Relaxed structures: Li8SiGeO8

In Li8SiGeO8, every Si atom was replaced by Ti or Pb. Each began in the structure of Li8SiGeO8, and the atoms and the lattice relaxed within its symmetry.

Li8TiGeO8 (Amm2), held on the lattice of Li8SiGeO8, relaxed in PBE (VASP):
{"group": "Amm2", "cell": {"a": 6.023, "b": 7.736, "c": 7.372}, "sites": [["Ge", "2b", 0.5, 0, 0.658], ["Li", "4d", 0, 0.1479, 0.7293], ["Li", "4e", 0.5, 0.1488, 0.2703], ["Li", "8f", 0.252, 0.1587, 0.9998], ["O", "4c", 0.2507, 0, 0.202], ["O", "4c", 0.2551, 0, 0.7951], ["O", "4d", 0, 0.2015, 0.4702], ["O", "4e", 0.5, 0.1961, 0.5335], ["Ti", "2a", 0, 0, 0.3419]]}
